Relaxed structures: Ga3AlP3Sb

In Ga3AlP3Sb, one Ga atom in 18 (site 2 of 6) was replaced by Ni or Ge. All runs used one cell of 48 atoms, in which the atoms and the lattice relaxed.

Ga3AlP3Sb (P3m1), relaxed in r2SCAN:
{"group": "P3m1", "cell": {"a": 3.966, "c": 26.211}, "sites": [["Al", "1a", 0, 0, 0.3894], ["Al", "1b", "1/3", "2/3", 0.5088], ["Ga", "1a", 0, 0, 0.1276], ["Ga", "1a", 0, 0, 0.6282], ["Ga", "1a", 0, 0, 0.8666], ["Ga", "1b", "1/3", "2/3", 0.2459], ["Ga", "1b", "1/3", "2/3", 0.7474], ["Ga", "1b", "1/3", "2/3", 0.985], ["P", "1a", 0, 0, 0.5371], ["P", "1a", 0, 0, 0.776], ["P", "1b", "1/3", "2/3", 0.156], ["P", "1b", "1/3", "2/3", 0.4175], ["P", "1b", "1/3", "2/3", 0.6567], ["P", "1b", "1/3", "2/3", 0.8954], ["Sb", "1a", 0, 0, 0.0268], ["Sb", "1a", 0, 0, 0.2877]]}

Ga3AlP3Sb (P3m1), relaxed in PBEsol:
{"group": "P3m1", "cell": {"a": 3.955, "c": 26.134}, "sites": [["Al", "1a", 0, 0, 0.6103], ["Al", "1b", "1/3", "2/3", 0.491], ["Ga", "1a", 0, 0, 0.1336], ["Ga", "1a", 0, 0, 0.3717], ["Ga", "1a", 0, 0, 0.8719], ["Ga", "1b", "1/3", "2/3", 0.0153], ["Ga", "1b", "1/3", "2/3", 0.2526], ["Ga", "1b", "1/3", "2/3", 0.7545], ["P", "1a", 0, 0, 0.2243], ["P", "1a", 0, 0, 0.4628], ["P", "1b", "1/3", "2/3", 0.105], ["P", "1b", "1/3", "2/3", 0.3434], ["P", "1b", "1/3", "2/3", 0.5823], ["P", "1b", "1/3", "2/3", 0.8443], ["Sb", "1a", 0, 0, 0.7121], ["Sb", "1a", 0, 0, 0.9729]]}

Ga3AlP3Sb (P3m1), relaxed in r2SCAN+rVV10:
{"group": "P3m1", "cell": {"a": 3.953, "c": 26.142}, "sites": [["Al", "1a", 0, 0, 0.3893], ["Al", "1b", "1/3", "2/3", 0.5088], ["Ga", "1a", 0, 0, 0.1275], ["Ga", "1a", 0, 0, 0.6283], ["Ga", "1a", 0, 0, 0.8667], ["Ga", "1b", "1/3", "2/3", 0.2456], ["Ga", "1b", "1/3", "2/3", 0.7475], ["Ga", "1b", "1/3", "2/3", 0.985], ["P", "1a", 0, 0, 0.5372], ["P", "1a", 0, 0, 0.776], ["P", "1b", "1/3", "2/3", 0.1559], ["P", "1b", "1/3", "2/3", 0.4175], ["P", "1b", "1/3", "2/3", 0.6568], ["P", "1b", "1/3", "2/3", 0.8954], ["Sb", "1a", 0, 0, 0.0268], ["Sb", "1a", 0, 0, 0.2877]]}

Ni substituting for Ga (site 2 of 6) in Ga3AlP3Sb (P3m1), 1 in 18, spin-polarized, relaxed in r2SCAN:
{"group": "P31m", "cell": {"a": 6.797, "c": 26.404}, "sites": [["Al", "1a", 0, 0, 0.5087], ["Al", "2b", "1/3", "2/3", 0.509], ["Al", "3c", 0, 0.6663, 0.3898], ["Ga", "1a", 0, 0, 0.2459], ["Ga", "1a", 0, 0, 0.7479], ["Ga", "2b", "1/3", "2/3", 0.2446], ["Ga", "2b", "1/3", "2/3", 0.747], ["Ga", "2b", "1/3", "2/3", 0.985], ["Ga", "3c", 0, 0.6671, 0.628], ["Ga", "3c", 0, 0.6678, 0.127], ["Ga", "3c", 0, 0.6701, 0.8666], ["Ni", "1a", 0, 0, 0.9784], ["P", "1a", 0, 0, 0.1575], ["P", "1a", 0, 0, 0.418], ["P", "1a", 0, 0, 0.6573], ["P", "1a", 0, 0, 0.8956], ["P", "2b", "1/3", "2/3", 0.1559], ["P", "2b", "1/3", "2/3", 0.4183], ["P", "2b", "1/3", "2/3", 0.6567], ["P", "2b", "1/3", "2/3", 0.896], ["P", "3c", 0, 0.6652, 0.7762], ["P", "3c", 0, 0.6669, 0.5375], ["Sb", "3c", 0, 0.6655, 0.2887], ["Sb", "3c", 0, 0.6962, 0.0268]]}

Ni substituting for Ga (site 2 of 6) in Ga3AlP3Sb (P3m1), 1 in 18, spin-polarized, relaxed in r2SCAN+rVV10:
{"group": "P31m", "cell": {"a": 6.775, "c": 26.34}, "sites": [["Al", "1a", 0, 0, 0.4913], ["Al", "2b", "1/3", "2/3", 0.491], ["Al", "3c", 0, 0.3337, 0.6103], ["Ga", "1a", 0, 0, 0.252], ["Ga", "1a", 0, 0, 0.7543], ["Ga", "2b", "1/3", "2/3", 0.015], ["Ga", "2b", "1/3", "2/3", 0.2529], ["Ga", "2b", "1/3", "2/3", 0.7556], ["Ga", "3c", 0, 0.33, 0.1333], ["Ga", "3c", 0, 0.3323, 0.8731], ["Ga", "3c", 0, 0.3329, 0.3719], ["Ni", "1a", 0, 0, 0.0217], ["P", "1a", 0, 0, 0.1044], ["P", "1a", 0, 0, 0.3426], ["P", "1a", 0, 0, 0.582], ["P", "1a", 0, 0, 0.8427], ["P", "2b", "1/3", "2/3", 0.1039], ["P", "2b", "1/3", "2/3", 0.3432], ["P", "2b", "1/3", "2/3", 0.5817], ["P", "2b", "1/3", "2/3", 0.8442], ["P", "3c", 0, 0.3331, 0.4624], ["P", "3c", 0, 0.3349, 0.2237], ["Sb", "3c", 0, 0.3038, 0.9731], ["Sb", "3c", 0, 0.3345, 0.7114]]}

Ge substituting for Ga (site 2 of 6) in Ga3AlP3Sb (P3m1), 1 in 18, relaxed in r2SCAN:
{"group": "P31m", "cell": {"a": 6.883, "c": 26.181}, "sites": [["Al", "1a", 0, 0, 0.5092], ["Al", "2b", "1/3", "2/3", 0.5091], ["Al", "3c", 0, 0.6666, 0.3899], ["Ga", "1a", 0, 0, 0.2466], ["Ga", "1a", 0, 0, 0.7469], ["Ga", "2b", "1/3", "2/3", 0.2464], ["Ga", "2b", "1/3", "2/3", 0.7472], ["Ga", "2b", "1/3", "2/3", 0.9829], ["Ga", "3c", 0, 0.6653, 0.8657], ["Ga", "3c", 0, 0.6666, 0.6283], ["Ga", "3c", 0, 0.6674, 0.1297], ["Ge", "1a", 0, 0, 0.9855], ["P", "1a", 0, 0, 0.1562], ["P", "1a", 0, 0, 0.4177], ["P", "1a", 0, 0, 0.6563], ["P", "1a", 0, 0, 0.8948], ["P", "2b", "1/3", "2/3", 0.1559], ["P", "2b", "1/3", "2/3", 0.4177], ["P", "2b", "1/3", "2/3", 0.6565], ["P", "2b", "1/3", "2/3", 0.8939], ["P", "3c", 0, 0.6666, 0.5371], ["P", "3c", 0, 0.6674, 0.7754], ["Sb", "3c", 0, 0.6622, 0.0272], ["Sb", "3c", 0, 0.6665, 0.2879]]}

Ge substituting for Ga (site 2 of 6) in Ga3AlP3Sb (P3m1), 1 in 18, relaxed in PBEsol:
{"group": "P31m", "cell": {"a": 6.867, "c": 26.067}, "sites": [["Al", "1a", 0, 0, 0.5095], ["Al", "2b", "1/3", "2/3", 0.5094], ["Al", "3c", 0, 0.6666, 0.3903], ["Ga", "1a", 0, 0, 0.2467], ["Ga", "1a", 0, 0, 0.7467], ["Ga", "2b", "1/3", "2/3", 0.2463], ["Ga", "2b", "1/3", "2/3", 0.7473], ["Ga", "2b", "1/3", "2/3", 0.9824], ["Ga", "3c", 0, 0.6657, 0.8657], ["Ga", "3c", 0, 0.6665, 0.6284], ["Ga", "3c", 0, 0.6677, 0.1298], ["Ge", "1a", 0, 0, 0.9857], ["P", "1a", 0, 0, 0.1561], ["P", "1a", 0, 0, 0.4178], ["P", "1a", 0, 0, 0.656], ["P", "1a", 0, 0, 0.8948], ["P", "2b", "1/3", "2/3", 0.1556], ["P", "2b", "1/3", "2/3", 0.4178], ["P", "2b", "1/3", "2/3", 0.6564], ["P", "2b", "1/3", "2/3", 0.8932], ["P", "3c", 0, 0.6666, 0.5372], ["P", "3c", 0, 0.6677, 0.7752], ["Sb", "3c", 0, 0.6613, 0.0273], ["Sb", "3c", 0, 0.6663, 0.2881]]}

Ge substituting for Ga (site 2 of 6) in Ga3AlP3Sb (P3m1), 1 in 18, relaxed in r2SCAN+rVV10:
{"group": "P31m", "cell": {"a": 6.857, "c": 26.123}, "sites": [["Al", "1a", 0, 0, 0.5091], ["Al", "2b", "1/3", "2/3", 0.509], ["Al", "3c", 0, 0.6666, 0.3897], ["Ga", "1a", 0, 0, 0.2463], ["Ga", "1a", 0, 0, 0.7471], ["Ga", "2b", "1/3", "2/3", 0.2461], ["Ga", "2b", "1/3", "2/3", 0.7473], ["Ga", "2b", "1/3", "2/3", 0.983], ["Ga", "3c", 0, 0.6654, 0.8657], ["Ga", "3c", 0, 0.6666, 0.6283], ["Ga", "3c", 0, 0.6672, 0.1297], ["Ge", "1a", 0, 0, 0.9856], ["P", "1a", 0, 0, 0.156], ["P", "1a", 0, 0, 0.4176], ["P", "1a", 0, 0, 0.6565], ["P", "1a", 0, 0, 0.8948], ["P", "2b", "1/3", "2/3", 0.1558], ["P", "2b", "1/3", "2/3", 0.4176], ["P", "2b", "1/3", "2/3", 0.6567], ["P", "2b", "1/3", "2/3", 0.8939], ["P", "3c", 0, 0.6666, 0.5372], ["P", "3c", 0, 0.6673, 0.7755], ["Sb", "3c", 0, 0.662, 0.0275], ["Sb", "3c", 0, 0.6666, 0.2878]]}
